Relaxed structures: SiC

In SiC, one Si atom in 27 was replaced by Li, Cu or Au. All runs used one cell of 54 atoms, in which the atoms and the lattice relaxed.

Li substituting for Si in SiC (F-43m), 1 in 27, spin-polarized, relaxed in r2SCAN:
{"group": "F-43m", "cell": {"a": 13.107}, "sites": [["C", "4d", 0.25, 0.25, 0.75], ["C", "16e", 0.0833, 0.0833, 0.4167], ["C", "16e", 0.092, 0.092, 0.092], ["C", "24g", 0.0834, 0.25, 0.25], ["C", "48h", 0.0835, 0.0835, 0.7499], ["Li", "4a", 0, 0, 0], ["Si", "16e", 0.1667, 0.1667, 0.3333], ["Si", "16e", 0.1667, 0.1667, 0.6667], ["Si", "24f", 0, 0, 0.3332], ["Si", "48h", 0.0008, 0.1669, 0.8331]]}

Li substituting for Si in SiC (F-43m), 1 in 27, spin-polarized, relaxed in PBEsol (doubtful):
{"group": "F-43m", "cell": {"a": 13.101}, "sites": [["C", "4d", 0.25, 0.25, 0.75], ["C", "16e", 0.0833, 0.0833, 0.4167], ["C", "16e", 0.0916, 0.0916, 0.0916], ["C", "24g", 0.0834, 0.25, 0.25], ["C", "48h", 0.0835, 0.0835, 0.7498], ["Li", "4a", 0, 0, 0], ["Si", "16e", 0.1666, 0.1666, 0.3334], ["Si", "16e", 0.1667, 0.1667, 0.6667], ["Si", "24f", 0, 0, 0.3332], ["Si", "48h", 0.0008, 0.1663, 0.8337]]}

Li substituting for Si in SiC (F-43m), 1 in 27, spin-polarized, relaxed in r2SCAN+D3(BJ):
{"group": "F-43m", "cell": {"a": 13.064}, "sites": [["C", "4d", 0.25, 0.25, 0.75], ["C", "16e", 0.0833, 0.0833, 0.4167], ["C", "16e", 0.0918, 0.0918, 0.0918], ["C", "24g", 0.0834, 0.25, 0.25], ["C", "48h", 0.0835, 0.0835, 0.7498], ["Li", "4a", 0, 0, 0], ["Si", "16e", 0.1667, 0.1667, 0.3333], ["Si", "16e", 0.1667, 0.1667, 0.6667], ["Si", "24f", 0, 0, 0.3332], ["Si", "48h", 0.0008, 0.1668, 0.8332]]}

Cu substituting for Si in SiC (F-43m), 1 in 27, spin-polarized, relaxed in r2SCAN:
{"group": "F-43m", "cell": {"a": 13.089}, "sites": [["C", "4d", 0.25, 0.25, 0.75], ["C", "16e", 0.0833, 0.0833, 0.4167], ["C", "16e", 0.0884, 0.0884, 0.0884], ["C", "24g", 0.0834, 0.25, 0.25], ["C", "48h", 0.0834, 0.0834, 0.7498], ["Cu", "4a", 0, 0, 0], ["Si", "16e", 0.1666, 0.1666, 0.3334], ["Si", "16e", 0.1667, 0.1667, 0.6667], ["Si", "24f", 0, 0, 0.3332], ["Si", "48h", 0.0007, 0.1665, 0.8335]]}

Cu substituting for Si in SiC (F-43m), 1 in 27, spin-polarized, relaxed in PBEsol:
{"group": "F-43m", "cell": {"a": 13.087}, "sites": [["C", "4d", 0.25, 0.25, 0.75], ["C", "16e", 0.0833, 0.0833, 0.4167], ["C", "16e", 0.0879, 0.0879, 0.0879], ["C", "24g", 0.0834, 0.25, 0.25], ["C", "48h", 0.0834, 0.0834, 0.7498], ["Cu", "4a", 0, 0, 0], ["Si", "16e", 0.1666, 0.1666, 0.3334], ["Si", "16e", 0.1667, 0.1667, 0.6667], ["Si", "24f", 0, 0, 0.3332], ["Si", "48h", 0.0007, 0.1664, 0.8336]]}

Cu substituting for Si in SiC (F-43m), 1 in 27, spin-polarized, relaxed in r2SCAN+D3(BJ) (doubtful):
{"group": "F-43m", "cell": {"a": 13.048}, "sites": [["C", "4d", 0.25, 0.25, 0.75], ["C", "16e", 0.0833, 0.0833, 0.4167], ["C", "16e", 0.0884, 0.0884, 0.0884], ["C", "24g", 0.0834, 0.25, 0.25], ["C", "48h", 0.0834, 0.0834, 0.7498], ["Cu", "4a", 0, 0, 0], ["Si", "16e", 0.1666, 0.1666, 0.3334], ["Si", "16e", 0.1667, 0.1667, 0.6667], ["Si", "24f", 0, 0, 0.3332], ["Si", "48h", 0.0007, 0.1666, 0.8334]]}

Au substituting for Si in SiC (F-43m), 1 in 27, spin-polarized, relaxed in r2SCAN:
{"group": "F-43m", "cell": {"a": 13.134}, "sites": [["Au", "4a", 0, 0, 0], ["C", "4d", 0.25, 0.25, 0.75], ["C", "16e", 0.0833, 0.0833, 0.4167], ["C", "16e", 0.0932, 0.0932, 0.0932], ["C", "24g", 0.0835, 0.25, 0.25], ["C", "48h", 0.0834, 0.0834, 0.7499], ["Si", "16e", 0.1666, 0.1666, 0.6666], ["Si", "16e", 0.1666, 0.1666, 0.3334], ["Si", "24f", 0, 0, 0.3333], ["Si", "48h", 0.0005, 0.1676, 0.8324]]}

Au substituting for Si in SiC (F-43m), 1 in 27, spin-polarized, relaxed in PBEsol:
{"group": "F-43m", "cell": {"a": 13.129}, "sites": [["Au", "4a", 0, 0, 0], ["C", "4d", 0.25, 0.25, 0.75], ["C", "16e", 0.0833, 0.0833, 0.4167], ["C", "16e", 0.0927, 0.0927, 0.0927], ["C", "24g", 0.0835, 0.25, 0.25], ["C", "48h", 0.0834, 0.0834, 0.7498], ["Si", "16e", 0.1666, 0.1666, 0.3334], ["Si", "16e", 0.1666, 0.1666, 0.6666], ["Si", "24f", 0, 0, 0.3333], ["Si", "48h", 0.0007, 0.1675, 0.8325]]}

Au substituting for Si in SiC (F-43m), 1 in 27, spin-polarized, relaxed in r2SCAN+D3(BJ):
{"group": "F-43m", "cell": {"a": 13.091}, "sites": [["Au", "4a", 0, 0, 0], ["C", "4d", 0.25, 0.25, 0.75], ["C", "16e", 0.0833, 0.0833, 0.4167], ["C", "16e", 0.0932, 0.0932, 0.0932], ["C", "24g", 0.0835, 0.25, 0.25], ["C", "48h", 0.0834, 0.0834, 0.7499], ["Si", "16e", 0.1666, 0.1666, 0.6666], ["Si", "16e", 0.1666, 0.1666, 0.3334], ["Si", "24f", 0, 0, 0.3333], ["Si", "48h", 0.0006, 0.1676, 0.8324]]}
